Relaxed structures: ZnTe

In ZnTe, every Zn atom was replaced by Mg or Cd. Each began in the structure of ZnTe, and the atoms and the lattice relaxed within its symmetry.

ZnTe (P3m1), relaxed in PBEsol:
{"group": "P3m1", "cell": {"a": 4.289, "c": 35.039}, "sites": [["Te", "1a", 0, 0, 0.0748], ["Te", "1a", 0, 0, 0.275], ["Te", "1a", 0, 0, 0.4753], ["Te", "1a", 0, 0, 0.775], ["Te", "1b", "1/3", "2/3", 0.1751], ["Te", "1b", "1/3", "2/3", 0.5752], ["Te", "1b", "1/3", "2/3", 0.8749], ["Te", "1c", "2/3", "1/3", 0.3753], ["Te", "1c", "2/3", "1/3", 0.6751], ["Te", "1c", "2/3", "1/3", 0.9749], ["Zn", "1a", 0, 0, 0.2002], ["Zn", "1a", 0, 0, 0.4004], ["Zn", "1a", 0, 0, 0.7001], ["Zn", "1a", 0, 0, 0.9998], ["Zn", "1b", "1/3", "2/3", 0.0999], ["Zn", "1b", "1/3", "2/3", 0.5003], ["Zn", "1b", "1/3", "2/3", 0.8], ["Zn", "1c", "2/3", "1/3", 0.3001], ["Zn", "1c", "2/3", "1/3", 0.6002], ["Zn", "1c", "2/3", "1/3", 0.8999]]}

MgTe (P3m1), relaxed in PBEsol:
{"group": "P3m1", "cell": {"a": 4.555, "c": 37.14}, "sites": [["Mg", "1a", 0, 0, 0.0001], ["Mg", "1a", 0, 0, 0.2], ["Mg", "1a", 0, 0, 0.3999], ["Mg", "1a", 0, 0, 0.7], ["Mg", "1b", "1/3", "2/3", 0.1002], ["Mg", "1b", "1/3", "2/3", 0.4999], ["Mg", "1b", "1/3", "2/3", 0.8], ["Mg", "1c", "2/3", "1/3", 0.3001], ["Mg", "1c", "2/3", "1/3", 0.6], ["Mg", "1c", "2/3", "1/3", 0.9], ["Te", "1a", 0, 0, 0.0752], ["Te", "1a", 0, 0, 0.2751], ["Te", "1a", 0, 0, 0.475], ["Te", "1a", 0, 0, 0.7751], ["Te", "1b", "1/3", "2/3", 0.1753], ["Te", "1b", "1/3", "2/3", 0.575], ["Te", "1b", "1/3", "2/3", 0.8751], ["Te", "1c", "2/3", "1/3", 0.3752], ["Te", "1c", "2/3", "1/3", 0.6751], ["Te", "1c", "2/3", "1/3", 0.9751]]}

CdTe (P3m1), relaxed in PBEsol:
{"group": "P3m1", "cell": {"a": 4.589, "c": 37.47}, "sites": [["Cd", "1a", 0, 0, 0.2001], ["Cd", "1a", 0, 0, 0.4002], ["Cd", "1a", 0, 0, 0.7001], ["Cd", "1a", 0, 0, 0.9999], ["Cd", "1b", "1/3", "2/3", 0.1], ["Cd", "1b", "1/3", "2/3", 0.5002], ["Cd", "1b", "1/3", "2/3", 0.8], ["Cd", "1c", "2/3", "1/3", 0.3001], ["Cd", "1c", "2/3", "1/3", 0.6001], ["Cd", "1c", "2/3", "1/3", 0.9], ["Te", "1a", 0, 0, 0.0749], ["Te", "1a", 0, 0, 0.275], ["Te", "1a", 0, 0, 0.4752], ["Te", "1a", 0, 0, 0.775], ["Te", "1b", "1/3", "2/3", 0.1751], ["Te", "1b", "1/3", "2/3", 0.5751], ["Te", "1b", "1/3", "2/3", 0.875], ["Te", "1c", "2/3", "1/3", 0.3752], ["Te", "1c", "2/3", "1/3", 0.6751], ["Te", "1c", "2/3", "1/3", 0.975]]}

CdTe (P3m1), relaxed in r2SCAN:
{"group": "P3m1", "cell": {"a": 4.637, "c": 37.874}, "sites": [["Cd", "1a", 0, 0, 0.2001], ["Cd", "1a", 0, 0, 0.4002], ["Cd", "1a", 0, 0, 0.7001], ["Cd", "1a", 0, 0, 0.9999], ["Cd", "1b", "1/3", "2/3", 0.1], ["Cd", "1b", "1/3", "2/3", 0.5002], ["Cd", "1b", "1/3", "2/3", 0.8], ["Cd", "1c", "2/3", "1/3", 0.3001], ["Cd", "1c", "2/3", "1/3", 0.6001], ["Cd", "1c", "2/3", "1/3", 0.9], ["Te", "1a", 0, 0, 0.0749], ["Te", "1a", 0, 0, 0.275], ["Te", "1a", 0, 0, 0.4752], ["Te", "1a", 0, 0, 0.775], ["Te", "1b", "1/3", "2/3", 0.1751], ["Te", "1b", "1/3", "2/3", 0.5751], ["Te", "1b", "1/3", "2/3", 0.875], ["Te", "1c", "2/3", "1/3", 0.3752], ["Te", "1c", "2/3", "1/3", 0.6751], ["Te", "1c", "2/3", "1/3", 0.975]]}
